Relaxed structures: Tl2SiSe3

In Tl2SiSe3, a fraction x of the Tl atoms was replaced by Rb. Every composition used one cell of 12 atoms with 4 of these sites, and the atoms and the lattice relaxed.

RbTl3Si2Se6 (P1), relaxed in PBEsol:
12
Lattice="-7.0467 -0.0078 0.1485 2.7828 -6.2793 -0.0692 -0.0555 3.5624 7.9345" pbc="T T T"
Se -3.007 -1.636 0.141
Rb 0.623 -1.926 1.295
Si -3.045 0.24 1.533
Se 1.804 -5.212 1.773
Tl -2.613 -3.469 3.157
Se -4.19 -0.179 3.412
Se -0.059 -2.423 4.734
Tl -1.593 0.696 4.834
Se -6.159 2.584 6.098
Si -1.323 -2.906 6.516
Tl -4.849 -1.039 6.646
Se -1.504 -1.078 7.944

RbTlSiSe3 (P1), relaxed in PBEsol:
12
Lattice="-7.1204 -0.0104 0.0962 2.811 -6.3991 -0.0143 0.0073 3.5868 8.0137" pbc="T T T"
Se -3.129 -1.659 0.137
Rb 0.65 -1.933 1.348
Si -3.086 0.26 1.495
Se 1.795 -5.312 1.649
Tl -2.528 -3.609 3.202
Se -4.233 -0.132 3.369
Se -0.002 -2.544 4.864
Rb -1.445 0.65 5.026
Se -6.162 2.658 6.107
Si -1.295 -3.008 6.626
Tl -4.851 -1.125 6.706
Se -1.526 -1.181 8.045

RbTlSiSe3 (P1), relaxed in r2SCAN+rVV10:
12
Lattice="-7.0657 0.0028 0.0489 2.8014 -6.4281 0.0101 0.0538 3.5931 8.0316" pbc="T T T"
Se -3.067 -1.635 0.085
Rb 0.634 -2.001 1.364
Si -3.033 0.258 1.482
Se 1.835 -5.369 1.703
Tl -2.565 -3.576 3.189
Se -4.203 -0.143 3.328
Se 0.036 -2.565 4.843
Rb -1.412 0.639 5.054
Se -6.089 2.69 6.125
Si -1.223 -3.021 6.622
Tl -4.792 -1.077 6.7
Se -1.384 -1.193 8.049

Rb3TlSi2Se6 (P1), relaxed in PBEsol:
12
Lattice="-7.5959 0.057 0.2569 3.0603 -6.2745 -0.1449 -0.1991 3.5856 8.0852" pbc="T T T"
Se -2.955 -1.515 0.116
Rb 0.568 -1.697 1.447
Si -3.25 0.278 1.571
Se 1.779 -5.011 1.858
Rb -2.998 -3.533 3.08
Se -4.354 -0.297 3.423
Se -0.322 -2.4 4.775
Tl -1.938 0.951 4.96
Se -6.515 2.375 6.504
Si -1.465 -2.931 6.616
Rb -5.345 -0.941 6.783
Se -1.614 -1.071 8.051

Rb2SiSe3 (P-1), relaxed in PBEsol:
{"group": "P-1", "cell": {"a": 7.045, "b": 7.65, "c": 8.877, "alpha": 73.3, "beta": 68.15, "gamma": 64.2}, "sites": [["Rb", "2i", 0.0883, 0.6979, 0.6299], ["Rb", "2i", 0.3233, 0.0613, 0.816], ["Se", "2i", 0.1906, 0.8653, 0.2223], ["Se", "2i", 0.2651, 0.4835, 0.9929], ["Se", "2i", 0.3852, 0.3243, 0.4009], ["Si", "2i", 0.3781, 0.5538, 0.18]]}
